Computed properties of Ti2Pd3Si2 (R3m)

The starting structure is that of Ti2Co3Sn2 (R3m), with Sn replaced by Si and Co replaced by Pd.

VASP relaxed the cell in PBEsol, with PBE PAW potentials (Si, Ti_sv, Pd), a 500 eV cutoff, Gaussian smearing of 0.1 eV. A copy was also relaxed with the machine-learned potential PET-OMat-S.

Computing times, on virtual CPUs of a shared server
Method | k-points | One run
PBEsol (VASP) | 10×10×10 | 2.3 min on 2 CPUs
PET-OMat-S | n/a | under 1 s on 1 CPU
One run is the wall time to compute the 7-atom cell from scratch, at fixed geometry with those k-points, plus any analysis of its bands, orbitals and charges, which differs between methods.

The density of states is a broadened average over interpolated bands, and can be 20% or more from the value at the Fermi level itself. The k-mesh alone can make changes of about 3% in the density of states, so its trend here is hardly resolved.

The crystal is trigonal (R3m). Its primitive cell in POSCAR format:
Ti2Pd3Si2
1.0
-2.0924 3.6242 0
2.0924 3.6242 0
2.0924 -1.2081 -7.1063
Si Ti Pd
2 2 3
Direct
0.0088 0.9956 0.0132
0.0084 0.4958 0.5125
0.5177 0.2412 0.2765
0.4876 0.7562 0.7313
0.2582 0.8709 0.3872
0.2453 0.3773 0.868
0.7241 0.6379 0.0862

At 0 K, PET-OMat-S finds no imaginary vibration in a supercell of 28 atoms.

Property | Method and value
Formation energy (eV/atom) | PBEsol gives −0.637, PET-OMat-S gives −0.568
Bulk modulus (GPa) | PET-OMat-S gives 118
Density of states within 0.4 eV of E_F (states/eV per atom) | PBEsol gives 0.46